Computed properties of PbSi3C4 (Pmm2)

This crystal was modelled from SnSi3C4 (Pmm2; itself made from SiC by substitution) by replacing Sn by Pb.

Method
GPAW relaxed the cell in PBEsol, with GPAW's PBE PAW data sets, plane waves to 550 eV, Gaussian smearing of 0.02 eV. That geometry also served for G0W0@PBE (VASP). A copy was also relaxed with the machine-learned potential PET-MAD-S 1.6.

Computing times, on virtual CPUs of a shared server
Method | k-points | One run
PBEsol (GPAW) | 8×4×6 | 80 s on 2 CPUs
r2SCAN+D3(BJ) (VASP) | 8×4×6 | not given
PBE0 (PySCF) | 4×2×3 | not given
G0W0@PBE (VASP) | 4×2×3 | not given
PET-MAD-S 1.6 | n/a | under 1 s on 1 CPU
One run is the wall time to compute the 8-atom cell from scratch, at fixed geometry with those k-points, plus any analysis of its bands, orbitals and charges, which differs between methods.

The G0W0@PBE gap is rough, as its k-mesh is coarse. Spin-orbit coupling is left out of the properties listed below, though the crystal holds Pb. The formation energy's elemental references include diamond-cubic C.

Structure
{"space_group": "Pmm2 (No. 25)", "abc_angstrom": [3.216, 6.487, 4.58], "angles": [90, 90, 90], "sites": [["C", "2g", 0, 0.218, 0.9752], ["C", "1d", 0.5, 0.5, 0.5751], ["C", "1c", 0.5, 0, 0.4833], ["Si", "2h", 0.5, 0.2359, 0.7494], ["Si", "1a", 0, 0, 0.2435], ["Pb", "1b", 0, 0.5, 0.2489]]}

Properties
Property | PBEsol | G0W0@PBE | PET-MAD-S 1.6
Band gap (eV) | 0.79 | 1.28 | n/a
Formation energy (eV/atom) | 0.267 | n/a | 0.245
Volume per atom (Å³) | 11.94 | n/a | 12.06
Bulk modulus (GPa) | 186 | n/a | 190

In PBEsol the gap is indirect; the valence edge is mainly C p. The hybrid PBE0 in the program PySCF disagrees on the band gap, giving 2.19 eV. The tight-binding model GFN1-xTB disagrees on the band gap, giving 1.79 eV.

Stability
At 0 K, PBEsol finds no imaginary vibration at the zone centre. In PBEsol it is unstable against its elements.